Pd3PtNi4Ge2Si2 (I4mm)

This crystal was modelled from Pt2Ni2GeSi (P4mm) by replacing 75% of the Pt by Pd in an ordered pattern.

The DFT code relaxed the cell in r2SCAN, with the DFT code's soft PAW datasets, plane waves to 500 eV, Gaussian smearing of 0.1 eV. A copy was also relaxed with PBEsol and the machine-learned potential MACE-MPA-0.

Computing times, on virtual CPUs of a shared AMD EPYC server
Method | k-points | One run
r2SCAN | 7×7×7 | 1.9 min on 1 CPU
PBEsol | 7×7×7 | 87 s on 1 CPU
r2SCAN+rVV10 | 7×7×7 | 69 s on 1 CPU
MACE-MPA-0 | n/a | under 1 s on 1 CPU
One run is the wall time to compute the 12-atom cell from scratch, at fixed geometry with those k-points, plus any analysis of its bands, orbitals and charges, which differs between methods.

The properties listed below are for a state with no moment on Ni. The density of states is a broadened average over interpolated bands, and can be 20% or more from the value at the Fermi level itself.

Tetragonal, I4mm (No. 107), with a = 5.058 Å, c = 12.244 Å
Si 2a (0, 0, 0.1161), 2a (0, 0, 0.6169)
Ni 8c (0.250, 0.250, 0.4999)
Ge 4b (0, 1/2, 0.3737)
Pd 4b (0, 1/2, 0.1736), 2a (0, 0, 0.3097)
Pt 2a (0, 0, 0.8099)

At 0 K, r2SCAN finds no imaginary vibration at the zone centre.

Property | Method and value
Formation energy (eV/atom) | r2SCAN gives −0.539, PBEsol gives −0.604, MACE-MPA-0 gives −0.534
Volume per atom (Å³) | r2SCAN gives 13.05, PBEsol gives 12.88, MACE-MPA-0 gives 13.38
Bulk modulus (GPa) | PBEsol gives 203, MACE-MPA-0 gives 162
Density of states within 0.4 eV of E_F (states/eV per atom) | r2SCAN gives 0.19, PBEsol gives 0.20
Shear modulus (GPa) | PBEsol gives 68, MACE-MPA-0 gives 40
Debye temperature from elasticity (K) | PBEsol gives 369, MACE-MPA-0 gives 286

It has no band gap in r2SCAN.